Relaxed structures: MnZnF4

Films of MnZnF4 with (010) faces were cut to different thicknesses. Each has the bulk's composition, and bare surfaces. Indices refer to the conventional cell of the ordered crystal (P21/c). On the tetragonal axes of the simpler crystal in which Mn and Zn aren't told apart, (010) is of the type {100}. The in-plane lattice was held at the bulk's, and all atoms relaxed.

MnZnF4 (P21/c), spin-polarized, not the ground state, relaxed in PBEsol (Quantum ESPRESSO):
{"group": "P2_1/c", "cell": {"a": 5.75, "b": 4.8, "c": 5.745, "beta": 111.92}, "sites": [["F", "4e", 0.1455, 0.7027, 0.8402], ["F", "4e", 0.3419, 0.1852, 0.1416], ["Mn", "2d", 0.5, 0, 0.5], ["Zn", "2a", 0, 0, 0]]}

MnZnF4 (P21/c), spin-polarized, not the ground state, relaxed in r2SCAN (VASP):
{"group": "P2_1/c", "cell": {"a": 5.748, "b": 4.809, "c": 5.749, "beta": 111.66}, "sites": [["F", "4e", 0.1433, 0.7022, 0.84], ["F", "4e", 0.3423, 0.1822, 0.1397], ["Mn", "2d", 0.5, 0, 0.5], ["Zn", "2a", 0, 0, 0]]}

The (010) surface of MnZnF4 (P21/c), 4.8 Å film, spin-polarized, not the ground state, relaxed in HSE06 (VASP):
12
Lattice="5.7977 -0.0019 0 -2.1698 5.3722 0 0 0 17.3545" pbc="T T F"
F 4.415 0.857 6.464
F 0.537 3.624 6.518
Mn -0.954 2.59 7.414
Zn 0.903 5.268 7.489
F 2.953 1.844 8.281
F -0.955 4.615 8.289
F 0.055 1.845 9.074
F 1.944 4.614 9.066
Mn 1.945 2.589 9.941
Zn -1.996 5.269 9.865
F 3.436 3.623 10.836
F 1.516 0.858 10.891

The (010) surface of MnZnF4 (P21/c), 4.8 Å film, spin-polarized, not the ground state, relaxed in PBEsol (Quantum ESPRESSO):
12
Lattice="5.7449 0.001 0 -2.1474 5.3337 0 0 0 17.3545" pbc="T T F"
F 4.385 0.854 6.495
F 0.547 3.589 6.548
Mn -0.932 2.568 7.419
Zn 0.891 5.235 7.514
F 2.917 1.838 8.279
F -0.96 4.587 8.264
F 0.044 1.837 9.075
F 1.912 4.587 9.09
Zn -1.982 5.235 9.84
Mn 1.94 2.568 9.936
F 3.419 3.59 10.806
F 1.513 0.854 10.859

The (010) surface of MnZnF4 (P21/c), 4.8 Å film, spin-polarized, not the ground state, relaxed in r2SCAN (VASP):
12
Lattice="5.7503 0.0138 0 -2.1375 5.3376 0 0 0 17.3545" pbc="T T F"
F 4.424 0.838 6.518
F 0.583 3.574 6.578
Mn -0.96 2.585 7.432
Zn 0.907 5.242 7.509
F 2.899 1.86 8.249
F -0.958 4.617 8.25
F 0.024 1.853 9.105
F 1.917 4.624 9.104
Zn -1.968 5.235 9.846
Mn 1.915 2.592 9.922
F 1.548 0.831 10.836
F 3.458 3.581 10.777

The (010) surface of MnZnF4 (P21/c), 7.2 Å film, spin-polarized, not the ground state, relaxed in HSE06 (VASP):
18
Lattice="5.7977 -0.0019 0 -2.1698 5.3722 0 0 0 19.7572" pbc="T T F"
F 4.318 0.948 6.438
F 0.369 3.747 6.462
Mn -1.066 2.68 7.406
Zn 0.799 5.351 7.458
F 2.88 1.889 8.271
F -1.012 4.665 8.368
F 1.947 4.608 8.939
F 0.034 1.871 8.999
Zn 0 0 9.879
Mn 1.814 2.685 9.879
F 1.681 0.763 10.818
F 3.594 3.499 10.758
F 4.64 0.705 11.389
F 0.748 3.481 11.486
Zn 2.828 0.02 12.299
Mn 4.693 2.69 12.351
F 3.259 1.623 13.296
F -0.69 4.422 13.32

The (010) surface of MnZnF4 (P21/c), 7.2 Å film, spin-polarized, not the ground state, relaxed in PBEsol (Quantum ESPRESSO):
18
Lattice="5.7449 0.001 0 -2.1474 5.3337 0 0 0 19.7572" pbc="T T F"
F 4.283 0.933 6.487
F 0.373 3.701 6.506
Mn -1.053 2.65 7.423
Zn 0.773 5.313 7.497
F 2.83 1.892 8.27
F -1.025 4.639 8.356
F 0.015 1.869 9.022
F 1.906 4.586 8.979
Zn 0 0 9.879
Mn 1.799 2.667 9.879
F 3.583 3.466 10.735
F 1.691 0.749 10.778
F 4.623 0.696 11.401
F 0.768 3.443 11.487
Zn 2.825 0.021 12.26
Mn 4.651 2.685 12.334
F 3.225 1.633 13.251
F -0.686 4.401 13.27

The (010) surface of MnZnF4 (P21/c), 7.2 Å film, spin-polarized, not the ground state, relaxed in r2SCAN (VASP):
18
Lattice="5.7503 0.0138 0 -2.1375 5.3376 0 0 0 19.7572" pbc="T T F"
F 4.329 0.925 6.502
F 0.436 3.696 6.532
Mn -1.052 2.668 7.426
Zn 0.8 5.334 7.494
F 2.827 1.911 8.245
F -1.023 4.665 8.337
F 1.907 4.618 9
F -0.001 1.883 9.051
Zn 0 0 9.879
Mn 1.806 2.676 9.879
F 3.613 3.469 10.706
F 1.706 0.733 10.757
F 4.635 0.687 11.42
F 0.786 3.44 11.512
Zn 2.813 0.018 12.263
Mn 4.665 2.683 12.331
F 3.177 1.656 13.226
F -0.717 4.426 13.256

The (010) surface of MnZnF4 (P21/c), 9.6 Å film, spin-polarized, not the ground state, relaxed in HSE06 (VASP):
24
Lattice="5.7977 -0.0019 0 -2.1698 5.3722 0 0 0 22.1599" pbc="T T F"
F 4.364 0.908 6.42
F 0.427 3.693 6.448
Mn -1.015 2.636 7.392
Zn 0.855 5.301 7.443
F 2.939 1.841 8.27
F -0.955 4.628 8.346
F 2.008 4.561 8.917
F 0.088 1.832 8.988
Mn 1.866 2.638 9.873
Zn -2.111 5.34 9.859
F 3.616 3.492 10.741
F 1.717 0.727 10.835
F 4.616 0.726 11.325
F 0.717 3.493 11.418
Mn -1.033 2.639 12.286
Zn 0.788 5.339 12.301
F 2.987 1.831 13.172
F -0.891 4.562 13.243
F 1.944 4.627 13.814
F 0.04 1.842 13.89
Zn -2.043 5.302 14.717
Mn 1.884 2.635 14.768
F 1.466 0.909 15.74
F 3.326 3.692 15.712

The (010) surface of MnZnF4 (P21/c), 9.6 Å film, spin-polarized, not the ground state, relaxed in PBEsol (Quantum ESPRESSO):
24
Lattice="5.7449 0.001 0 -2.1474 5.3337 0 0 0 22.1599" pbc="T T F"
F 4.329 0.907 6.474
F 0.427 3.662 6.497
Mn -0.998 2.615 7.42
Zn 0.84 5.269 7.494
F 2.901 1.84 8.291
F -0.953 4.596 8.362
F 0.079 1.824 9.012
F 1.982 4.532 8.957
Mn 1.855 2.618 9.887
Zn -2.086 5.299 9.873
F 3.598 3.46 10.741
F 1.719 0.719 10.825
F 4.591 0.719 11.335
F 0.726 3.459 11.419
Mn -1.018 2.618 12.273
Zn 0.787 5.3 12.287
F 2.951 1.825 13.148
F -0.891 4.531 13.203
F 1.92 4.596 13.798
F 0.028 1.839 13.869
Mn 1.874 2.616 14.74
Zn -2.032 5.268 14.666
F 1.457 0.906 15.686
F 3.3 3.663 15.663

The (010) surface of MnZnF4 (P21/c), 9.6 Å film, spin-polarized, not the ground state, relaxed in r2SCAN (VASP):
24
Lattice="5.7503 0.0138 0 -2.1375 5.3376 0 0 0 22.1599" pbc="T T F"
F 4.363 0.888 6.486
F 0.472 3.652 6.513
Mn -1.003 2.622 7.42
Zn 0.852 5.28 7.487
F 2.893 1.855 8.268
F -0.955 4.619 8.346
F 0.061 1.84 9.038
F 1.977 4.562 8.972
Mn 1.857 2.628 9.887
Zn -2.081 5.308 9.871
F 3.625 3.469 10.713
F 1.728 0.709 10.812
F 4.603 0.716 11.348
F 0.75 3.462 11.446
Mn -1.018 2.621 12.273
Zn 0.794 5.315 12.289
F 2.936 1.846 13.122
F -0.898 4.556 13.188
F 1.92 4.626 13.814
F 0.018 1.848 13.892
Mn 1.873 2.629 14.739
Zn -2.023 5.273 14.673
F 3.347 3.659 15.647
F 1.488 0.881 15.674
